Computed properties of Sr2InSn (P21/m)

The starting structure is a calculated one from the Alexandria database (agm003629245).

Our DFT code relaxed the cell in r2SCAN, with our DFT code's soft PAW datasets, plane waves to 500 eV, Gaussian smearing of 0.1 eV. That geometry also served for the hybrid HSE06 (our DFT code). A copy was also relaxed with PBEsol (our DFT code) and the machine-learned potential MACE-MPA-0.

Computing times, on virtual CPUs of a shared AMD EPYC server
Method | k-points | One run
r2SCAN (our DFT code) | 6×8×4 | 1.9 min on 1 CPU
r2SCAN (VASP) | 6×8×4 | not given
PBEsol (our DFT code) | 6×8×4 | 68 s on 1 CPU
OFR2 (VASP) | 6×8×4 | not given
r2SCAN+SOC (our DFT code) | 6×8×4 | 2.7 min on 4 CPUs
HSE06 (our DFT code) | 6×8×4 | 62 s on 8 CPUs
sX-LDA (VASP) | 6×8×4 | not given
MACE-MPA-0 | n/a | under 1 s on 1 CPU
One run is the wall time to compute the 8-atom cell from scratch, at fixed geometry with those k-points, plus any analysis of its bands, orbitals and charges, which differs between methods. sX-LDA (VASP) takes its exact exchange from every second k-point along each axis.

HSE06 tends to make a metal's bands too wide and its moments too large, so a GGA is often nearer to measurement. The density of states is a broadened average over interpolated bands, and can be 20% or more from the value at the Fermi level itself.

Property | Method and value
Formation energy (eV/atom) | r2SCAN gives −0.708, PBEsol gives −0.607, MACE-MPA-0 gives −0.582
Volume per atom (Å³) | r2SCAN gives 35.63, PBEsol gives 34.31, MACE-MPA-0 gives 35.82
Bulk modulus (GPa) | PBEsol gives 33, MACE-MPA-0 gives 27
Density of states at E_F (states/eV per atom) | r2SCAN gives 0.53, HSE06 gives 0.44, PBEsol gives 0.58
Shear modulus (GPa) | PBEsol gives 22, MACE-MPA-0 gives 17
Debye temperature from elasticity (K) | PBEsol gives 214, MACE-MPA-0 gives 188
Highest phonon at Γ (cm⁻¹) | PBEsol gives 144, MACE-MPA-0 gives 122

It has no band gap in r2SCAN. It has none in HSE06 or sX-LDA either.

At 0 K, PBEsol finds no imaginary vibration at the zone centre.

The crystal is monoclinic (P21/m). Its primitive cell in extended XYZ format, in Å:
8
Lattice="6.637 0 0.0105 0 4.6763 0 -2.9571 0 9.1802" pbc="T T T"
Sr 0.088 3.507 3.935
Sr 3.592 1.169 5.256
Sr 1.97 3.507 8.57
Sr 1.71 1.169 0.621
In 3.357 3.507 2.646
In 0.323 1.169 6.545
Sn -1.371 3.507 7.22
Sn 5.05 1.169 1.97